Relaxed structures: MgZnO2

The Mg and Zn atoms of MgZnO2 were arranged in different patterns on the sites that they share. All patterns used one cell of 12 atoms with 6 of these sites, and the atoms and the lattice relaxed.

MgZnO2 (P3m1), relaxed in PBEsol (VASP):
{"group": "P3m1", "cell": {"a": 3.004, "c": 14.657}, "sites": [["Mg", "1a", 0, 0, 0.0021], ["Mg", "1a", 0, 0, 0.5001], ["Mg", "1b", "1/3", "2/3", 0.3347], ["O", "1a", 0, 0, 0.254], ["O", "1a", 0, 0, 0.751], ["O", "1b", "1/3", "2/3", 0.0829], ["O", "1b", "1/3", "2/3", 0.5808], ["O", "1c", "2/3", "1/3", 0.4174], ["O", "1c", "2/3", "1/3", 0.9213], ["Zn", "1b", "1/3", "2/3", 0.8357], ["Zn", "1c", "2/3", "1/3", 0.1684], ["Zn", "1c", "2/3", "1/3", 0.6664]]}
